Computed properties of Cr2NiZn (P4/mmm)

This crystal was modelled from Mn2NiZn (P4/mmm; itself made from MnZn by substitution) by replacing Mn by Cr.

PBEsol: plane-wave DFT (VASP), gave the structure
r2SCAN: meta-GGA DFT (VASP), at the PBEsol geometry

Computing times, on virtual CPUs of a shared server
Method | k-points | One run
PBEsol (VASP) | 14×14×7 | 3.3 min on 1 CPU
r2SCAN (VASP) | 14×14×7 | 8.6 min on 2 CPUs
One run is the wall time to compute the 4-atom cell from scratch, at fixed geometry with those k-points, plus any analysis of its bands, orbitals and charges, which differs between methods.

The density of states is a broadened average over interpolated bands, and can be 20% or more from the value at the Fermi level itself. The Fermi velocity is from interpolated bands, which at times puts it 10 to 20% too low. Bulk Cr2NiZn was computed with parallel spins. At its relaxed geometry under PBEsol, the lower of two antiparallel starts ends about 160 meV per magnetic atom lower, so the moment, gap and stability given are not the ground state's.

data_Cr2NiZn
_symmetry_space_group_name_H-M 'P4/mmm'
_symmetry_Int_Tables_number 123
_cell_length_a 2.875
_cell_length_b 2.875
_cell_length_c 5.879
_cell_angle_alpha 90
_cell_angle_beta 90
_cell_angle_gamma 90
loop_
_atom_site_label
_atom_site_fract_x
_atom_site_fract_y
_atom_site_fract_z
Cr1 0 0 0.2676
Ni1 0.5 0.5 0.5
Zn1 0.5 0.5 0

Property | PBEsol | r2SCAN
Formation energy (eV/atom) | 0.370 | n/a
Spin moment per atom (μB) | 1.11 | 1.82
Volume per atom (Å³) | 12.14 | n/a
Density of states at E_F (states/eV per atom) | 1.23 | 1.05
Mean Fermi velocity (10⁵ m/s) | 2.2 | 2.6

It has no band gap in PBEsol, and the states at the Fermi level are mainly Cr d. The machine-learned potential MACE-MPA-0 has no result, as it relaxes the parent to another structure.

In PBEsol it is unstable against its elements.